Relaxed structures: Sn4S5Se3

One point defect at a time was put into Sn4S5Se3: Se-on-S antisite (site 3 of 3); S-on-Se antisite. The perfect cell has 24 atoms. Its lattice was held, and the atoms relaxed.

A neutral Se-on-S antisite (site 3 of 3) in Sn4S5Se3 (R3m), 24-atom cell, relaxed in r2SCAN (VASP):
{"group": "R3m", "cell": {"a": 7.494, "c": 37.056}, "sites": [["S", "3a", 0, 0, 0.3091], ["S", "3a", 0, 0, 0.5654], ["S", "3a", 0, 0, 0.8096], ["S", "9b", 0.1733, 0.3467, 0.8964], ["S", "9b", 0.1735, 0.3469, 0.3967], ["Se", "3a", 0, 0, 0.0614], ["Se", "9b", 0.17, 0.3399, 0.646], ["Se", "9b", 0.1702, 0.3405, 0.1462], ["Sn", "3a", 0, 0, 0.1883], ["Sn", "3a", 0, 0, 0.6885], ["Sn", "9b", 0.0036, 0.5018, 0.9368], ["Sn", "9b", 0.0056, 0.5028, 0.4371]]}

A neutral Se-on-S antisite (site 3 of 3) in Sn4S5Se3 (R3m), 24-atom cell, relaxed in PBE (VASP):
{"group": "R3m", "cell": {"a": 7.569, "c": 37.498}, "sites": [["S", "3a", 0, 0, 0.3089], ["S", "3a", 0, 0, 0.5656], ["S", "3a", 0, 0, 0.8094], ["S", "9b", 0.1737, 0.3474, 0.8965], ["S", "9b", 0.1738, 0.3476, 0.3967], ["Se", "3a", 0, 0, 0.0614], ["Se", "9b", 0.1701, 0.3403, 0.646], ["Se", "9b", 0.1704, 0.3408, 0.1462], ["Sn", "3a", 0, 0, 0.1884], ["Sn", "3a", 0, 0, 0.6886], ["Sn", "9b", 0.0039, 0.502, 0.9368], ["Sn", "9b", 0.0058, 0.5029, 0.4371]]}

A neutral S-on-Se antisite in Sn4S5Se3 (R3m), 24-atom cell, relaxed in r2SCAN (VASP):
24
Lattice="-7.4935 0 0 -3.7468 -6.4896 0 -3.7468 -2.1632 12.3519" pbc="T T T"
Sn -3.752 -2.166 0.81
S -5.547 -3.202 2.342
S -7.506 -6.577 2.359
S -11.252 -6.496 2.431
S -9.448 -3.212 2.359
Sn -3.753 -4.319 3.851
Sn -5.617 -1.091 3.851
Sn -1.904 -1.099 3.851
S -3.755 -2.168 5.293
S -9.453 -5.458 5.351
Se -5.672 -5.387 5.42
Se -7.502 -2.218 5.42
Sn -11.223 -6.48 6.956
S -13.02 -7.517 8.509
S -9.422 -7.509 8.49
S -11.214 -4.405 8.49
S -7.471 -4.313 8.591
Sn -9.365 -5.407 9.998
Sn -5.58 -5.41 10.004
Sn -7.475 -2.127 10.004
S -11.218 -6.477 11.444
Se -7.479 -6.528 11.579
Se -9.392 -3.213 11.579
Se -5.572 -3.217 11.592

A neutral S-on-Se antisite in Sn4S5Se3 (R3m), 24-atom cell, relaxed in PBE (VASP):
24
Lattice="-7.5688 0 0 -3.7844 -6.5548 0 -3.7844 -2.1849 12.4993" pbc="T T T"
Sn -3.79 -2.188 0.821
S -7.581 -6.648 2.39
S -9.548 -3.241 2.39
S -5.597 -3.232 2.372
S -11.365 -6.562 2.467
Sn -3.79 -4.361 3.897
Sn -5.672 -1.102 3.897
Sn -1.923 -1.11 3.897
S -3.791 -2.189 5.349
S -9.552 -5.515 5.41
Se -5.729 -5.439 5.484
Se -7.575 -2.242 5.484
Sn -11.336 -6.545 7.041
S -13.147 -7.591 8.613
S -9.522 -7.582 8.593
S -11.327 -4.455 8.593
S -7.544 -4.356 8.701
Sn -9.461 -5.462 10.116
Sn -5.635 -5.465 10.123
Sn -7.55 -2.148 10.123
S -11.331 -6.542 11.573
Se -7.554 -6.596 11.714
Se -9.489 -3.244 11.714
Se -5.627 -3.249 11.729
